Relaxed structures: Ge2C

One point defect at a time was put into Ge2C: C vacancy (site 2 of 2); Ge vacancy (next to 4 Ge); Ge vacancy (next to 2 C). The perfect cell has 24 atoms. Its lattice was held, and the atoms relaxed.

Ge2C (P21), relaxed in r2SCAN (VASP):
{"group": "P2_1", "cell": {"a": 3.453, "b": 5.78, "c": 9.345, "beta": 100.65}, "sites": [["C", "2a", 0.1337, 0.0419, 0.2673], ["C", "2a", 0.2151, 0.9781, 0.4301], ["Ge", "2a", 0.1192, 0.3884, 0.2387], ["Ge", "2a", 0.2331, 0.6058, 0.4662], ["Ge", "2a", 0.4192, 0.4427, 0.8386], ["Ge", "2a", 0.452, 0.0432, 0.9037]]}

Ge2C (P21), relaxed in PBEsol (GPAW):
{"group": "P2_1", "cell": {"a": 3.426, "b": 5.766, "c": 9.387, "beta": 100.51}, "sites": [["C", "2a", 0.1354, 0.9596, 0.2705], ["C", "2a", 0.2155, 0.021, 0.4309], ["Ge", "2a", 0.1201, 0.6126, 0.2403], ["Ge", "2a", 0.2334, 0.39, 0.4667], ["Ge", "2a", 0.4171, 0.559, 0.8345], ["Ge", "2a", 0.454, 0.9579, 0.908]]}

A neutral C vacancy (site 2 of 2) in Ge2C (P21), 24-atom cell, relaxed in r2SCAN (VASP) (doubtful: the result may have an error that comes from the set-up or the analysis):
23
Lattice="-3.453 0 5.78 -3.453 0 -5.78 -1.7265 -9.1844 0" pbc="T T T"
Ge -3.373 -2.115 -4.907
Ge -5.359 -4.537 -3.555
C -3.254 -2.552 -2.973
Ge -3.715 -8.299 -2.946
C -3.604 -4.002 -2.719
Ge -4.906 -1.458 -2.529
Ge -5.436 -6.694 -2.245
Ge -1.465 -0.753 -0.849
Ge -3.62 -4.23 -0.592
Ge -7.105 -4.152 -0.418
C -5.361 -6.634 -0.236
C -1.854 -6.621 -0.17
Ge -5.142 -0.804 -0.18
Ge -3.567 -7.687 0.246
C -5.355 -5.183 0.191
C -1.906 -5.147 0.207
Ge -7.041 -7.626 0.446
Ge -3.158 -2.052 0.442
Ge -5.42 -4.922 2.252
C -2.762 -2.633 2.301
Ge -3.531 -8.31 2.579
Ge -4.468 -2.895 3.271
Ge -5.282 -6.949 3.591

A neutral C vacancy (site 2 of 2) in Ge2C (P21), 24-atom cell, relaxed in PBEsol (GPAW) (doubtful: the result may have an error that comes from the set-up or the analysis):
23
Lattice="-3.4257 0 5.7658 -3.4257 0 -5.7658 -1.7128 -9.2294 0" pbc="T T T"
Ge -3.347 -2.137 -4.858
Ge -5.321 -4.54 -3.558
Ge -3.774 -8.397 -2.951
C -3.168 -2.611 -2.926
C -3.558 -4.043 -2.692
Ge -4.825 -1.498 -2.495
Ge -5.447 -6.687 -2.243
Ge -1.356 -0.724 -0.883
Ge -3.6 -4.247 -0.59
Ge -7.053 -4.171 -0.424
C -5.337 -6.647 -0.234
C -1.863 -6.625 -0.169
Ge -5.104 -0.772 -0.164
Ge -3.564 -7.714 0.216
C -5.317 -5.208 0.186
C -1.904 -5.167 0.201
Ge -3.077 -2.044 0.43
Ge -7.015 -7.625 0.452
Ge -5.347 -4.965 2.237
C -2.723 -2.645 2.297
Ge -3.505 -8.404 2.554
Ge -4.449 -2.902 3.261
Ge -5.266 -7.003 3.581

A neutral Ge vacancy (next to 4 Ge) in Ge2C (P21), 24-atom cell, relaxed in r2SCAN (VASP):
23
Lattice="-3.453 0 5.78 -3.453 0 -5.78 -1.7265 -9.1844 0" pbc="T T T"
Ge -3.787 -2.072 -5.148
Ge -5.185 -4.913 -3.527
C -3.487 -2.491 -3.11
Ge -3.461 -8.368 -2.979
C -3.47 -3.972 -2.773
Ge -5.175 -1.504 -2.463
Ge -5.278 -6.971 -2.227
Ge -6.919 -4.215 -0.596
Ge -3.442 -4.249 -0.596
C -1.698 -6.709 -0.252
C -5.214 -6.662 -0.231
Ge -5.166 -0.863 -0.14
Ge -3.463 -7.891 0.022
C -5.188 -5.187 0.14
C -1.724 -5.235 0.096
Ge -6.907 -7.672 0.4
Ge -3.116 -2.09 0.625
Ge -5.173 -4.889 2.261
Ge -3.444 -8.42 2.434
C -3.415 -2.476 2.666
C -3.436 -3.954 2.999
Ge -5.18 -1.582 3.337
Ge -5.085 -6.98 3.528

A neutral Ge vacancy (next to 4 Ge) in Ge2C (P21), 24-atom cell, relaxed in PBEsol (GPAW):
23
Lattice="-3.4257 0 5.7658 -3.4257 0 -5.7658 -1.7128 -9.2294 0" pbc="T T T"
Ge -3.773 -2.07 -5.125
Ge -5.147 -4.929 -3.544
C -3.454 -2.533 -3.1
Ge -3.442 -8.456 -2.904
C -3.441 -4.003 -2.773
Ge -5.132 -1.557 -2.43
Ge -1.714 -1.642 -2.359
Ge -5.295 -6.989 -2.225
Ge -3.414 -4.257 -0.61
Ge -6.865 -4.224 -0.61
C -5.174 -6.661 -0.223
C -1.684 -6.713 -0.248
Ge -3.439 -7.903 -0.051
Ge -5.123 -0.83 -0.111
C -5.146 -5.195 0.129
C -1.711 -5.249 0.087
Ge -6.852 -7.671 0.434
Ge -3.067 -2.086 0.629
Ge -5.129 -4.906 2.236
Ge -3.41 -8.543 2.359
C -3.394 -2.505 2.662
C -3.411 -3.972 2.978
Ge -4.99 -7.007 3.512

A neutral Ge vacancy (next to 2 C) in Ge2C (P21), 24-atom cell, relaxed in r2SCAN (VASP) (doubtful: the result may have an error that comes from the set-up or the analysis):
23
Lattice="-3.453 0 5.78 -3.453 0 -5.78 -1.7265 -9.1844 0" pbc="T T T"
Ge -3.53 -2.13 -5.141
Ge -5.168 -4.995 -3.524
C -3.735 -2.538 -3.234
Ge -3.428 -8.64 -2.919
C -3.519 -3.898 -2.799
Ge -5.191 -1.456 -2.475
Ge -5.113 -7.062 -2.193
Ge -6.887 -4.228 -0.613
Ge -3.472 -4.228 -0.617
Ge -1.709 -0.799 -0.641
C -5.174 -6.7 -0.191
C -1.731 -6.69 -0.213
Ge -5.174 -0.84 -0.138
C -5.182 -5.204 0.124
C -1.725 -5.197 0.125
Ge -3.449 -7.71 0.337
Ge -6.911 -7.667 0.463
Ge -3.359 -2.13 0.633
Ge -5.192 -4.844 2.257
C -3.176 -2.561 2.546
Ge -3.481 -8.303 2.649
C -3.397 -3.912 2.992
Ge -5.256 -6.964 3.561

A neutral Ge vacancy (next to 2 C) in Ge2C (P21), 24-atom cell, relaxed in PBEsol (GPAW) (doubtful: the result may have an error that comes from the set-up or the analysis):
23
Lattice="-3.4257 0 5.7658 -3.4257 0 -5.7658 -1.7128 -9.2294 0" pbc="T T T"
Ge -3.483 -2.135 -5.134
Ge -5.09 -5.023 -3.552
C -3.672 -2.529 -3.217
C -3.46 -3.886 -2.797
Ge -5.155 -1.469 -2.452
Ge -4.848 -7.16 -2.223
Ge -6.829 -4.242 -0.653
Ge -3.44 -4.218 -0.659
Ge -1.714 -0.714 -0.508
C -5.107 -6.685 -0.223
C -1.757 -6.664 -0.245
Ge -5.131 -0.713 -0.118
C -5.125 -5.203 0.072
C -1.723 -5.183 0.071
Ge -3.427 -7.664 0.417
Ge -6.865 -7.548 0.493
Ge -3.365 -2.142 0.658
Ge -5.159 -4.883 2.219
C -3.174 -2.6 2.565
Ge -3.476 -8.315 2.732
Ge -5.108 -0.027 2.822
C -3.371 -3.956 2.991
Ge -5.442 -7.039 3.52
